Crystal record: Y2FeNiGe4 (Amm2)

The starting structure is a calculated one from the Open Quantum Materials Database.

We optimised the atoms and lattice with plane-wave PBEsol in our DFT code, keeping the symmetry. For comparison we relaxed it with the hybrid HSE06 (our DFT code), the machine-learned potential SevenNet-0 and r2SCAN (our DFT code).

Computing times, on virtual CPUs of a shared AMD EPYC server
Method | k-points | One run
PBEsol (our DFT code) | 9×9×9 | 2.3 min on 1 CPU
r2SCAN (our DFT code) | 9×9×9 | 1.9 min on 1 CPU
HSE06 (our DFT code) | 7×7×7 | 1.8 min on 8 CPUs
HISS (our DFT code) | 7×7×7 | 2 min on 8 CPUs
SevenNet-0 | n/a | under 1 s on 1 CPU
One run is the wall time to compute the 8-atom cell from scratch, at fixed geometry with those k-points, plus any analysis of its bands, orbitals and charges, which differs between methods.

The properties listed below are for a state with no moment on Fe or Ni. HSE06 tends to make a metal's bands too wide and its moments too large, so a GGA is often nearer to measurement. The density of states is a broadened average over interpolated bands, and can be 20% or more from the value at the Fermi level itself.

Formation energy (eV/atom): PBEsol gives −0.675, HSE06 gives −0.480, SevenNet-0 gives −0.643, r2SCAN gives −0.570
Volume per atom (Å³): PBEsol gives 17.35, HSE06 gives 17.57, SevenNet-0 gives 18.12, r2SCAN gives 17.71
Bulk modulus (GPa): PBEsol gives 113, HSE06 gives 113, r2SCAN gives 110
Density of states at E_F (states/eV per atom): PBEsol gives 0.63, HSE06 gives 0.40, r2SCAN gives 0.56
Shear modulus (GPa): PBEsol gives 37, HSE06 gives 42, r2SCAN gives 35
Debye temperature from elasticity (K): PBEsol gives 296, HSE06 gives 318, r2SCAN gives 289

It has no band gap in PBEsol. It has none in HSE06 or HISS either. VdW-DF2 in the program VASP disagrees on the volume per atom, giving 19.61 Å³.

At 0 K, PBEsol finds no imaginary vibration at the zone centre, though SevenNet-0 finds it unstable, with imaginary vibration at the zone centre (down to 26i cm⁻¹).

The crystal is orthorhombic (Amm2). Its primitive cell in extended XYZ format, in Å:
8
Lattice="0 -4.0998 0 4.1116 0 0 0 2.0499 8.2331" pbc="T T T"
Fe 0 0 3.452
Ni 2.056 -2.05 1.16
Ge 0 -2.05 2.336
Ge 0 0 5.688
Ge 2.056 0 7.148
Ge 2.056 0 2.359
Y 0 0 0.017
Y 2.056 -2.05 4.661